Relaxed structures: KBi2

One point defect at a time was put into KBi2: K vacancy; Bi vacancy; K-on-Bi antisite. The perfect cell has 24 atoms. Its lattice was held, and the atoms relaxed.

KBi2 (Fd-3m), relaxed in r2SCAN (VASP):
{"group": "Fd-3m", "origin": 2, "cell": {"a": 9.498}, "sites": [["Bi", "16d", 0, 0, 0.5], ["K", "8a", 0.125, 0.125, 0.125]]}

KBi2 (Fd-3m), relaxed in revPBE (SIESTA):
{"group": "Fd-3m", "origin": 2, "cell": {"a": 9.732}, "sites": [["Bi", "16d", 0, 0, 0.5], ["K", "8a", 0.125, 0.125, 0.125]]}

A neutral K vacancy in KBi2 (Fd-3m), 24-atom cell, relaxed in r2SCAN (VASP):
{"group": "P-43m", "cell": {"a": 9.498}, "sites": [["Bi", "4e", 0.3732, 0.3732, 0.6268], ["Bi", "12i", 0.1272, 0.1272, 0.6212], ["K", "3c", 0, 0.5, 0.5], ["K", "4e", 0.236, 0.236, 0.236]]}

A neutral K vacancy in KBi2 (Fd-3m), 24-atom cell, relaxed in PBEsol (GPAW):
{"group": "P-43m", "cell": {"a": 9.393}, "sites": [["Bi", "4e", 0.3739, 0.3739, 0.6261], ["Bi", "12i", 0.1265, 0.1265, 0.6224], ["K", "3c", 0, 0.5, 0.5], ["K", "4e", 0.238, 0.238, 0.238]]}

A neutral K vacancy in KBi2 (Fd-3m), 24-atom cell, relaxed in revPBE (SIESTA):
{"group": "P-43m", "cell": {"a": 9.732}, "sites": [["Bi", "4e", 0.3738, 0.3738, 0.6262], ["Bi", "12i", 0.1268, 0.1268, 0.6224], ["K", "3c", 0, 0.5, 0.5], ["K", "4e", 0.2362, 0.2362, 0.2362]]}

A neutral Bi vacancy in KBi2 (Fd-3m), 24-atom cell, relaxed in r2SCAN (VASP):
{"group": "R-3m", "cell": {"a": 13.433, "c": 16.452}, "sites": [["Bi", "9e", 0, 0.5, 0], ["Bi", "18g", 0, 0.2488, 0.5], ["Bi", "18h", 0.0817, 0.1634, 0.1691], ["K", "6c", 0, 0, 0.375], ["K", "18h", 0.0018, 0.5009, 0.6245]]}

A neutral Bi vacancy in KBi2 (Fd-3m), 24-atom cell, relaxed in PBEsol (GPAW):
{"group": "R-3m", "cell": {"a": 13.283, "c": 16.268}, "sites": [["Bi", "9e", 0, 0.5, 0], ["Bi", "18g", 0, 0.2499, 0.5], ["Bi", "18h", 0.0821, 0.1641, 0.1687], ["K", "6c", 0, 0, 0.3756], ["K", "18h", 0.0017, 0.5009, 0.6244]]}

A neutral Bi vacancy in KBi2 (Fd-3m), 24-atom cell, relaxed in revPBE (SIESTA):
{"group": "R-3m", "cell": {"a": 13.763, "c": 16.856}, "sites": [["Bi", "9e", 0, 0.5, 0], ["Bi", "18g", 0, 0.2509, 0.5], ["Bi", "18h", 0.0823, 0.1646, 0.1684], ["K", "6c", 0, 0, 0.3755], ["K", "18h", 0.0002, 0.5001, 0.6245]]}

A neutral K-on-Bi antisite in KBi2 (Fd-3m), 24-atom cell, relaxed in r2SCAN (VASP):
{"group": "R-3m", "cell": {"a": 13.433, "c": 16.452}, "sites": [["Bi", "9e", 0, 0.5, 0], ["Bi", "18g", 0, 0.2501, 0.5], ["Bi", "18h", 0.0849, 0.1697, 0.1695], ["K", "3a", 0, 0, 0], ["K", "6c", 0, 0, 0.3754], ["K", "18h", 0.0092, 0.5046, 0.3769]]}

A neutral K-on-Bi antisite in KBi2 (Fd-3m), 24-atom cell, relaxed in PBEsol (GPAW):
{"group": "R-3m", "cell": {"a": 13.283, "c": 16.268}, "sites": [["Bi", "9e", 0, 0.5, 0], ["Bi", "18g", 0, 0.2501, 0.5], ["Bi", "18h", 0.0845, 0.169, 0.1698], ["K", "3a", 0, 0, 0], ["K", "6c", 0, 0, 0.3756], ["K", "18h", 0.0084, 0.5042, 0.3767]]}

A neutral K-on-Bi antisite in KBi2 (Fd-3m), 24-atom cell, relaxed in revPBE (SIESTA):
{"group": "R-3m", "cell": {"a": 13.763, "c": 16.856}, "sites": [["Bi", "9e", 0, 0.5, 0], ["Bi", "18g", 0, 0.2501, 0.5], ["Bi", "18h", 0.0847, 0.1695, 0.17], ["K", "3a", 0, 0, 0], ["K", "6c", 0, 0, 0.3755], ["K", "18h", 0.0096, 0.5048, 0.3768]]}
